Relaxed structures: K2HgSeTe

In K2HgSeTe, one Se atom in 6 was replaced by S or Sb. All runs used one cell of 30 atoms, in which the atoms and the lattice relaxed.

K2HgSeTe (P21/m), relaxed in r2SCAN+rVV10:
{"group": "P2_1/m", "cell": {"a": 8.231, "b": 4.568, "c": 10.064, "beta": 106.26}, "sites": [["Hg", "2e", 0.4973, 0.25, 0.2618], ["K", "2e", 0.1775, 0.75, 0.4002], ["K", "2e", 0.2162, 0.75, 0.9651], ["Se", "2e", 0.1802, 0.25, 0.1806], ["Te", "2e", 0.2927, 0.25, 0.6977]]}

S substituting for Se in K2HgSeTe (P21/m), 1 in 6, relaxed in HSE06:
30
Lattice="8.485 -4.5603 -0.0137 -5.3649 -0.0011 -9.8893 8.4855 9.1216 -0.0124" pbc="T T T"
K 1.3 -3.368 -9.562
K 1.3 1.085 -9.559
K 1.307 5.701 -9.497
Se 4.223 -3.413 -8.116
Se 4.228 1.131 -8.118
Se 4.239 5.702 -8.096
Hg 6.625 1.129 -7.356
Hg 6.643 5.698 -7.355
Hg -1.862 1.152 -7.349
Te -0.252 -1.131 -6.912
Te -0.253 3.417 -6.872
Te 8.231 3.411 -6.911
K 3.382 -1.137 -5.997
K 3.393 3.411 -6.007
K 11.862 3.426 -6.021
K 8.169 1.081 -3.866
K -0.3 1.202 -3.852
K 8.243 5.7 -3.914
Te 3.409 1.124 -2.989
Te 11.852 1.139 -3.014
Te 11.902 5.718 -3.004
Hg 13.47 3.405 -2.572
Hg 5.041 -1.14 -2.539
Hg 4.979 3.434 -2.549
S 7.336 -1.14 -1.818
Se 7.382 3.418 -1.807
Se 7.386 7.984 -1.813
K 10.207 -1.142 -0.469
K 10.32 3.428 -0.398
K 10.323 7.979 -0.4

S substituting for Se in K2HgSeTe (P21/m), 1 in 6, relaxed in PBEsol:
30
Lattice="8.2892 -4.5236 0.0071 -5.2651 -0.0014 -9.734 8.2902 9.0491 0.0085" pbc="T T T"
K 1.19 -3.342 -9.419
K 1.19 1.078 -9.418
K 1.196 5.653 -9.36
Se 4.037 -3.387 -7.975
Se 4.043 1.121 -7.98
Se 4.054 5.656 -7.959
Hg -1.866 1.147 -7.223
Hg 6.428 1.117 -7.21
Hg 6.445 5.654 -7.206
Te -0.264 -1.119 -6.792
Te -0.256 3.39 -6.764
Te 8.026 3.383 -6.776
K 3.314 -1.128 -5.86
K 3.336 3.383 -5.868
K 11.604 3.398 -5.86
K 8.017 5.654 -3.854
K 7.947 1.073 -3.808
K -0.326 1.191 -3.814
Te 3.32 1.118 -2.929
Te 11.572 1.131 -2.932
Te 11.615 5.67 -2.922
Hg 4.939 -1.132 -2.492
Hg 4.889 3.408 -2.498
Hg 13.184 3.38 -2.501
S 7.219 -1.13 -1.763
Se 7.281 7.921 -1.75
Se 7.28 3.389 -1.747
K 10.015 -1.133 -0.419
K 10.143 3.4 -0.337
K 10.143 7.916 -0.339

S substituting for Se in K2HgSeTe (P21/m), 1 in 6, relaxed in r2SCAN:
30
Lattice="8.362 -4.5769 0.0214 -5.3283 -0.002 -9.7993 8.3621 9.1539 0.024" pbc="T T T"
K 1.175 -3.382 -9.462
K 1.177 1.09 -9.461
K 1.184 5.718 -9.402
Se 4.054 -3.427 -8.016
Se 4.062 1.133 -8.021
Se 4.072 5.722 -7.997
Hg -1.916 1.162 -7.261
Hg 6.452 1.127 -7.235
Hg 6.467 5.718 -7.227
Te -0.302 -1.133 -6.829
Te -0.291 3.428 -6.803
Te 8.061 3.422 -6.798
K 3.32 -1.142 -5.884
K 3.344 3.42 -5.891
K 11.682 3.436 -5.868
K 8.094 5.721 -3.865
K 8.018 1.088 -3.823
K -0.325 1.203 -3.842
Te 3.367 1.132 -2.941
Te 11.687 1.142 -2.93
Te 11.735 5.734 -2.919
Hg 4.997 -1.146 -2.504
Hg 13.314 3.412 -2.499
Hg 4.948 3.451 -2.51
S 7.285 -1.144 -1.76
Se 7.344 3.428 -1.743
Se 7.344 8.014 -1.745
K 10.11 -1.148 -0.412
K 10.238 3.44 -0.33
K 10.237 8.008 -0.331

S substituting for Se in K2HgSeTe (P21/m), 1 in 6, relaxed in r2SCAN+rVV10:
30
Lattice="8.1795 -4.565 0.1377 -5.3472 0.0002 -9.7192 8.1805 9.1318 0.1369" pbc="T T T"
K 0.95 -3.368 -9.304
K 0.953 1.091 -9.307
K 0.959 5.707 -9.254
Se 3.782 1.131 -7.858
Se 3.771 -3.416 -7.849
Se 3.79 5.709 -7.838
Hg -2.056 1.168 -7.124
Hg 6.132 1.12 -6.986
Hg 6.144 5.708 -6.973
Te -0.454 -1.125 -6.689
Te -0.43 3.42 -6.679
Te 7.729 3.415 -6.551
K 3.127 -1.135 -5.727
K 3.166 3.414 -5.737
K 11.312 3.43 -5.598
K -0.329 1.197 -3.803
K 7.833 1.088 -3.67
K 7.9 5.708 -3.709
Te 3.311 1.135 -2.878
Te 11.454 1.14 -2.752
Te 11.493 5.716 -2.744
Hg 4.921 -1.145 -2.447
Hg 4.892 3.443 -2.45
Hg 13.074 3.405 -2.328
S 7.172 -1.139 -1.619
Se 7.248 3.419 -1.595
Se 7.244 7.998 -1.596
K 1.898 -1.142 -0.309
K 9.941 -1.147 -0.263
K 10.085 3.43 -0.17

Sb substituting for Se in K2HgSeTe (P21/m), 1 in 6, spin-polarized, relaxed in HSE06:
30
Lattice="8.6031 -4.5295 -0.0545 -5.3995 -0.0151 -10.0621 8.6067 9.0652 -0.0355" pbc="T T T"
K 1.35 5.639 -9.801
K 1.373 1.17 -9.479
K 9.964 5.603 -9.507
Se 4.376 -3.413 -8.262
Se 4.371 1.13 -8.258
Se 4.308 5.659 -8.304
Hg -1.823 1.095 -7.474
Hg 6.781 1.163 -7.547
Hg 6.697 5.662 -7.527
Te -0.203 3.401 -7.13
Te 8.374 3.424 -7.07
Te -0.244 -1.181 -6.971
K 12.103 3.391 -6.169
K 3.55 -1.151 -6.108
K 3.486 3.399 -6.128
K -0.148 1.056 -4.151
K 8.562 1.212 -4.199
K 8.191 5.676 -3.937
Te 11.859 5.652 -3.151
Te 3.31 1.125 -3.113
Te 12.115 1.124 -3.12
Hg 5.029 3.275 -2.65
Hg 13.595 3.509 -2.668
Hg 4.97 -1.173 -2.633
Sb 7.51 -1.124 -1.883
Se 7.436 3.246 -1.894
Se 7.402 8.083 -1.858
K 10.402 3.385 -0.491
K 10.406 7.965 -0.485
K 10.659 -1.128 -0.348

Sb substituting for Se in K2HgSeTe (P21/m), 1 in 6, spin-polarized, relaxed in PBEsol:
30
Lattice="8.4029 -4.4796 -0.0509 -5.2775 -0.0159 -9.9052 8.4109 8.9738 -0.0333" pbc="T T T"
K 1.266 5.584 -9.677
K 1.271 1.138 -9.363
K 9.665 5.556 -9.385
Se 4.132 5.605 -8.179
Se 4.206 -3.369 -8.148
Se 4.201 1.117 -8.145
Hg -1.807 1.075 -7.353
Hg 6.597 1.162 -7.426
Hg 6.509 5.603 -7.401
Te -0.194 3.368 -7.028
Te 8.191 3.397 -6.955
Te -0.23 -1.178 -6.86
K 3.505 -1.135 -5.98
K 3.42 3.359 -6.01
K 11.843 3.372 -6.045
K 8.321 1.182 -4.166
K -0.181 1.054 -4.121
K 7.97 5.616 -3.891
Te 3.227 1.099 -3.051
Te 11.82 1.119 -3.062
Te 11.584 5.623 -3.09
Hg 4.925 -1.147 -2.58
Hg 4.924 3.248 -2.615
Hg 13.294 3.481 -2.628
Se 7.32 3.19 -1.857
Sb 7.447 -1.121 -1.825
Se 7.292 8.021 -1.825
K 10.209 3.358 -0.459
K 10.224 7.884 -0.455
K 10.503 -1.113 -0.296

Sb substituting for Se in K2HgSeTe (P21/m), 1 in 6, spin-polarized, relaxed in r2SCAN:
30
Lattice="8.4835 -4.5409 -0.04 -5.3401 -0.0137 -9.9584 8.4923 9.0981 -0.026" pbc="T T T"
K 1.255 5.667 -9.711
K 1.273 1.176 -9.396
K 9.755 5.627 -9.417
Se 4.24 -3.419 -8.18
Se 4.23 1.138 -8.172
Se 4.166 5.679 -8.218
Hg -1.846 1.086 -7.386
Hg 6.632 1.19 -7.44
Hg 6.552 5.686 -7.434
Te -0.234 3.419 -7.058
Te 8.243 3.445 -6.984
Te -0.255 -1.191 -6.901
K 11.944 3.413 -6.056
K 3.52 -1.151 -6.006
K 3.43 3.414 -6.026
K 8.43 1.215 -4.169
K -0.177 1.065 -4.137
K 8.032 5.692 -3.916
Te 3.266 1.119 -3.065
Te 11.971 1.136 -3.06
Te 11.698 5.692 -3.098
Hg 4.967 -1.174 -2.595
Hg 4.989 3.268 -2.626
Hg 13.439 3.552 -2.629
Se 7.393 3.259 -1.854
Sb 7.497 -1.124 -1.828
Se 7.365 8.11 -1.828
K 10.314 3.399 -0.461
K 10.323 7.986 -0.456
K 10.617 -1.125 -0.285

Sb substituting for Se in K2HgSeTe (P21/m), 1 in 6, spin-polarized, relaxed in r2SCAN+rVV10:
30
Lattice="8.3007 -4.5261 0.0548 -5.3348 -0.0119 -9.8782 8.3082 9.0658 0.0671" pbc="T T T"
K 1.057 5.654 -9.57
K 1.065 1.176 -9.257
K 9.359 5.613 -9.198
Se 3.984 -3.406 -8.059
Se 3.905 5.651 -8.075
Se 3.977 1.126 -8.042
Hg -1.962 1.089 -7.259
Hg 6.338 1.203 -7.214
Hg 6.254 5.669 -7.216
Te -0.359 3.415 -6.927
Te -0.379 -1.184 -6.778
Te 7.946 3.441 -6.762
K 3.335 -1.153 -5.887
K 3.255 3.39 -5.892
K 11.597 3.404 -5.833
K -0.218 1.078 -4.089
K 8.235 1.207 -4.031
K 7.815 5.673 -3.779
Te 3.205 1.097 -3.013
Te 11.463 5.678 -2.952
Te 11.743 1.126 -2.92
Hg 4.921 3.233 -2.584
Hg 4.926 -1.172 -2.542
Hg 13.19 3.541 -2.486
Sb 7.419 -1.109 -1.677
Se 7.283 3.247 -1.723
Se 7.263 8.085 -1.699
K 1.857 -1.122 -0.396
K 10.152 3.384 -0.339
K 10.486 -1.121 -0.146
